Relaxed structures: TiNbCN

In TiNbCN, every Nb atom was replaced by Mo, Ru or Ta. Each began in the structure of TiNbCN, and the atoms and the lattice relaxed within its symmetry.

TiNbCN (R-3m), relaxed in PBEsol:
{"group": "R-3m", "cell": {"a": 3.065, "c": 30.148}, "sites": [["C", "3a", 0, 0, 0], ["C", "3b", 0, 0, 0.5], ["N", "6c", 0, 0, 0.2524], ["Nb", "6c", 0, 0, 0.1253], ["Ti", "6c", 0, 0, 0.373]]}

TiNbCN (R-3m), relaxed in r2SCAN+SOC:
{"group": "R-3m", "cell": {"a": 3.086, "c": 30.401}, "sites": [["C", "3a", 0, 0, 0], ["C", "3b", 0, 0, 0.5], ["N", "6c", 0, 0, 0.2522], ["Nb", "6c", 0, 0, 0.1258], ["Ti", "6c", 0, 0, 0.3728]]}

TiMoCN (R-3m), unstable to distortion according to a learned potential, relaxed in PBEsol (doubtful: two programs disagree under PBEsol):
{"group": "R-3m", "cell": {"a": 3.003, "c": 30.067}, "sites": [["C", "3a", 0, 0, 0], ["C", "3b", 0, 0, 0.5], ["Mo", "6c", 0, 0, 0.124], ["N", "6c", 0, 0, 0.2521], ["Ti", "6c", 0, 0, 0.3743]]}

TiMoCN (R-3m), unstable to distortion according to a learned potential, relaxed in r2SCAN+SOC:
{"group": "R-3m", "cell": {"a": 3.023, "c": 30.311}, "sites": [["C", "3a", 0, 0, 0], ["C", "3b", 0, 0, 0.5], ["Mo", "6c", 0, 0, 0.1244], ["N", "6c", 0, 0, 0.2521], ["Ti", "6c", 0, 0, 0.3741]]}

TiRuCN (R-3m), unstable to distortion according to a learned potential, relaxed in PBEsol:
{"group": "R-3m", "cell": {"a": 3.105, "c": 27.803}, "sites": [["C", "3a", 0, 0, 0], ["C", "3b", 0, 0, 0.5], ["N", "6c", 0, 0, 0.2498], ["Ru", "6c", 0, 0, 0.1286], ["Ti", "6c", 0, 0, 0.378]]}

TiRuCN (R-3m), unstable to distortion according to a learned potential, relaxed in r2SCAN+SOC:
{"group": "R-3m", "cell": {"a": 3.127, "c": 28.517}, "sites": [["C", "3a", 0, 0, 0], ["C", "3b", 0, 0, 0.5], ["N", "6c", 0, 0, 0.2526], ["Ru", "6c", 0, 0, 0.1322], ["Ti", "6c", 0, 0, 0.3779]]}

TiTaCN (R-3m), relaxed in PBEsol (doubtful: two programs disagree under PBEsol):
{"group": "R-3m", "cell": {"a": 3.066, "c": 30.123}, "sites": [["C", "3a", 0, 0, 0], ["C", "3b", 0, 0, 0.5], ["N", "6c", 0, 0, 0.2515], ["Ta", "6c", 0, 0, 0.1255], ["Ti", "6c", 0, 0, 0.3726]]}

TiTaCN (R-3m), relaxed in r2SCAN+SOC:
{"group": "R-3m", "cell": {"a": 3.083, "c": 30.352}, "sites": [["C", "3a", 0, 0, 0], ["C", "3b", 0, 0, 0.5], ["N", "6c", 0, 0, 0.251], ["Ta", "6c", 0, 0, 0.1261], ["Ti", "6c", 0, 0, 0.3723]]}

TiMoCN (R-3m), held on the lattice of TiNbCN, relaxed in r2SCAN:
{"group": "R-3m", "cell": {"a": 3.086, "c": 30.4}, "sites": [["C", "3a", 0, 0, 0], ["C", "3b", 0, 0, 0.5], ["Mo", "6c", 0, 0, 0.125], ["N", "6c", 0, 0, 0.2514], ["Ti", "6c", 0, 0, 0.3743]]}

TiMoCN (R-3m), held on the lattice of TiNbCN, relaxed in PBEsol:
{"group": "R-3m", "cell": {"a": 3.065, "c": 30.148}, "sites": [["C", "3a", 0, 0, 0], ["C", "3b", 0, 0, 0.5], ["Mo", "6c", 0, 0, 0.1244], ["N", "6c", 0, 0, 0.2514], ["Ti", "6c", 0, 0, 0.3745]]}

TiMoCN (R-3m), held on the lattice of TiNbCN, relaxed in r2SCAN+SOC:
{"group": "R-3m", "cell": {"a": 3.086, "c": 30.401}, "sites": [["C", "3a", 0, 0, 0], ["C", "3b", 0, 0, 0.5], ["Mo", "6c", 0, 0, 0.1251], ["N", "6c", 0, 0, 0.2513], ["Ti", "6c", 0, 0, 0.3742]]}
